Monoclinic In2Sb2Se3Te3 from first principles

The starting structure is that of Sb2Te3 (R-3m), with 1/2 of the Sb replaced by In and 1/2 of the Te replaced by Se in one ordered arrangement.

Method
Structure relaxed by PBE+D3(BJ) in the program GPAW.

Computing times, on virtual CPUs of a shared server
Method | k-points | One run
PBE+D3(BJ) (GPAW) | 7×5×7 | 4.3 min on 8 CPUs
One run is the wall time to compute the 10-atom cell from scratch, at fixed geometry with those k-points, plus any analysis of its bands, orbitals and charges, which differs between methods.

The density of states is a broadened average over interpolated bands, and can be 20% or more from the value at the Fermi level itself. The orbitals' densities at the program's own Fermi level add up to more than the PBE+D3(BJ) density of states. Two such values in three are over 10% too low, and some by half.

Structure
The crystal is monoclinic (Cm). Its primitive cell in extended XYZ format, in Å:
10
Lattice="0 4.1477 0 -0.9715 0 7.03 9.6875 -2.0739 -0.253" pbc="T T T"
Se 8.583 2.074 6.726
Se 6.197 0 0.644
Se 3.001 0 2.507
In 1.452 0 4.742
In 6.947 0 5.524
Sb 1.593 2.074 1.287
Sb 7.514 2.074 1.877
Te 5.523 2.074 4.077
Te 2.735 2.074 6.278
Te -0.45 2.074 3.738

Properties
Formation energy (eV/atom): PBE+D3(BJ) gives −0.269
Volume per atom (Å³): PBE+D3(BJ) gives 28.15
Density of states at E_F (states/eV per atom): PBE+D3(BJ) gives 0.09

It has no band gap in PBE+D3(BJ), and the states at the Fermi level are mainly Te p and Se p.